Relaxed structures: TaNbN

In TaNbN, every Nb atom was replaced by Ti, Mo or Hf. Each began in the structure of TaNbN, and the atoms and the lattice relaxed within its symmetry.

TaTiN (P4/nmm), relaxed in PBE:
{"group": "P4/nmm", "origin": 2, "cell": {"a": 3.078, "c": 8.075}, "sites": [["N", "2c", 0.25, 0.25, 0.3792], ["Ta", "2c", 0.25, 0.25, 0.6615], ["Ti", "2c", 0.25, 0.25, 0.1003]]}
